Relaxed structures: CdSb

Films of CdSb with (010) faces were cut to different thicknesses. Each has the bulk's composition, and bare surfaces. The in-plane lattice was held at the bulk's, and all atoms relaxed.

CdSb (Pbca), relaxed in r2SCAN (VASP):
{"group": "Pbca", "cell": {"a": 6.544, "b": 8.33, "c": 8.634}, "sites": [["Cd", "8c", 0.046, 0.6203, 0.8669], ["Sb", "8c", 0.1386, 0.0741, 0.1032]]}

CdSb (Pbca), relaxed in vdW-DF-cx (SIESTA):
{"group": "Pbca", "cell": {"a": 6.505, "b": 8.351, "c": 8.583}, "sites": [["Cd", "8c", 0.0483, 0.6231, 0.8663], ["Sb", "8c", 0.141, 0.0747, 0.1051]]}

The (010) surface of CdSb (Pbca), 4.1 Å film, relaxed in r2SCAN (VASP):
8
Lattice="8.6376 0 0 0 6.545 0 0 0 14.9756" pbc="T T F"
Sb 0.391 0.852 6.373
Sb 3.928 4.124 6.373
Cd 2.986 0.448 7.292
Cd 1.333 3.721 7.292
Cd 7.304 2.824 7.684
Cd 5.652 6.097 7.684
Sb 4.71 2.421 8.603
Sb 8.247 5.693 8.603

The (010) surface of CdSb (Pbca), 4.1 Å film, relaxed in PBEsol (VASP):
8
Lattice="8.5466 0 0 0 6.443 0 0 0 14.9756" pbc="T T F"
Sb 0.373 0.831 6.359
Sb 3.9 4.052 6.359
Cd 2.948 0.427 7.283
Cd 1.325 3.648 7.283
Cd 7.222 2.795 7.692
Cd 5.598 6.016 7.692
Sb 4.646 2.391 8.617
Sb 8.174 5.612 8.617

The (010) surface of CdSb (Pbca), 4.1 Å film, relaxed in vdW-DF-cx (SIESTA):
8
Lattice="8.5815 0 0 0 6.5065 0 0 0 14.9756" pbc="T T F"
Sb 0.335 0.817 6.31
Sb 3.956 4.07 6.31
Cd 2.951 0.434 7.254
Cd 1.34 3.687 7.254
Cd 7.242 2.82 7.722
Cd 5.63 6.073 7.722
Sb 4.625 2.436 8.666
Sb 8.247 5.69 8.666

The (010) surface of CdSb (Pbca), 8.3 Å film, relaxed in r2SCAN (VASP):
16
Lattice="8.6376 0 0 0 6.545 0 0 0 19.1048" pbc="T T F"
Sb 0.905 1.011 6.548
Sb 3.413 4.283 6.548
Cd 7.585 2.895 7.265
Cd 5.371 6.167 7.265
Sb 4.969 2.44 8.067
Sb 7.987 5.712 8.067
Cd 2.787 0.2 8.515
Cd 1.532 3.472 8.515
Cd 7.106 0.2 10.59
Cd 5.851 3.472 10.59
Sb 0.651 2.44 11.037
Sb 3.668 5.712 11.037
Cd 3.267 2.895 11.84
Cd 1.052 6.167 11.84
Sb 5.224 1.011 12.557
Sb 7.732 4.283 12.557

The (010) surface of CdSb (Pbca), 8.3 Å film, relaxed in PBEsol (VASP):
16
Lattice="8.5466 0 0 0 6.443 0 0 0 19.1048" pbc="T T F"
Sb 0.966 1.031 6.559
Sb 3.307 4.253 6.559
Cd 7.507 2.813 7.324
Cd 5.313 6.034 7.324
Sb 4.877 2.397 8.057
Sb 7.943 5.618 8.057
Cd 2.736 0.202 8.586
Cd 1.537 3.423 8.586
Cd 7.01 0.202 10.519
Cd 5.81 3.423 10.519
Sb 0.603 2.397 11.047
Sb 3.67 5.618 11.047
Cd 3.234 2.813 11.781
Cd 1.04 6.034 11.781
Sb 5.24 1.031 12.545
Sb 7.58 4.253 12.545

The (010) surface of CdSb (Pbca), 8.3 Å film, relaxed in vdW-DF-cx (SIESTA):
16
Lattice="8.5815 0 0 0 6.5065 0 0 0 19.1048" pbc="T T F"
Sb 0.953 1.022 6.496
Sb 3.338 4.276 6.496
Cd 7.548 2.817 7.352
Cd 5.324 6.07 7.352
Sb 4.88 2.41 8.077
Sb 7.993 5.664 8.077
Cd 2.694 0.257 8.6
Cd 1.597 3.51 8.6
Cd 6.985 0.257 10.505
Cd 5.887 3.51 10.505
Sb 0.589 2.41 11.027
Sb 3.702 5.664 11.027
Cd 3.257 2.817 11.753
Cd 1.034 6.07 11.753
Sb 5.244 1.022 12.609
Sb 7.628 4.276 12.609

The (010) surface of CdSb (Pbca), 12.4 Å film, relaxed in r2SCAN (VASP):
24
Lattice="8.6376 0 0 0 6.545 0 0 0 23.2341" pbc="T T F"
Sb 0.898 0.894 6.487
Sb 3.421 4.166 6.487
Cd 7.599 2.758 7.286
Cd 5.358 6.031 7.286
Sb 4.964 2.333 8.042
Sb 7.993 5.605 8.042
Cd 2.755 0.149 8.482
Cd 1.563 3.421 8.482
Cd 7.537 0.27 10.568
Cd 5.42 3.543 10.568
Sb 0.924 2.365 11.052
Sb 3.394 5.637 11.052
Sb 5.243 0.908 12.182
Sb 7.713 4.18 12.182
Cd 3.218 3.002 12.666
Cd 1.101 6.275 12.666
Cd 7.074 3.124 14.752
Cd 5.882 6.396 14.752
Sb 0.645 0.94 15.192
Sb 3.674 4.212 15.192
Cd 3.28 0.514 15.948
Cd 1.039 3.786 15.948
Sb 5.216 2.379 16.747
Sb 7.74 5.651 16.747

The (010) surface of CdSb (Pbca), 12.4 Å film, relaxed in PBEsol (VASP):
24
Lattice="8.5466 0 0 0 6.443 0 0 0 23.2341" pbc="T T F"
Sb 0.933 0.882 6.498
Sb 3.34 4.103 6.498
Cd 7.503 2.645 7.377
Cd 5.316 5.866 7.377
Sb 4.864 2.263 8.076
Sb 7.956 5.485 8.076
Cd 2.704 0.075 8.516
Cd 1.57 3.296 8.516
Cd 7.479 0.274 10.554
Cd 5.341 3.495 10.554
Sb 0.94 2.315 11.077
Sb 3.333 5.536 11.077
Sb 5.214 0.907 12.157
Sb 7.606 4.128 12.157
Cd 3.206 2.948 12.68
Cd 1.068 6.169 12.68
Cd 6.977 3.147 14.718
Cd 5.843 6.368 14.718
Sb 0.591 0.958 15.158
Sb 3.682 4.179 15.158
Cd 3.23 0.577 15.857
Cd 1.043 3.798 15.857
Sb 5.206 2.34 16.736
Sb 7.614 5.561 16.736

The (010) surface of CdSb (Pbca), 12.4 Å film, relaxed in vdW-DF-cx (SIESTA):
24
Lattice="8.5815 0 0 0 6.5065 0 0 0 23.2341" pbc="T T F"
Sb 0.959 0.752 6.44
Sb 3.332 4.005 6.44
Cd 7.756 2.681 7.357
Cd 5.116 5.934 7.357
Sb 5.02 2.289 8.018
Sb 7.852 5.542 8.018
Cd 2.608 0.628 8.708
Cd 1.682 3.881 8.708
Cd 7.459 0.29 10.515
Cd 5.413 3.543 10.515
Sb 0.937 2.333 11.023
Sb 3.353 5.586 11.023
Sb 5.228 0.92 12.211
Sb 7.644 4.174 12.211
Cd 3.168 2.963 12.719
Cd 1.122 6.216 12.719
Cd 6.899 2.625 14.526
Cd 5.973 5.878 14.526
Sb 0.73 0.965 15.217
Sb 3.561 4.218 15.217
Cd 3.465 0.572 15.877
Cd 0.826 3.825 15.877
Sb 5.249 2.501 16.794
Sb 7.623 5.754 16.794
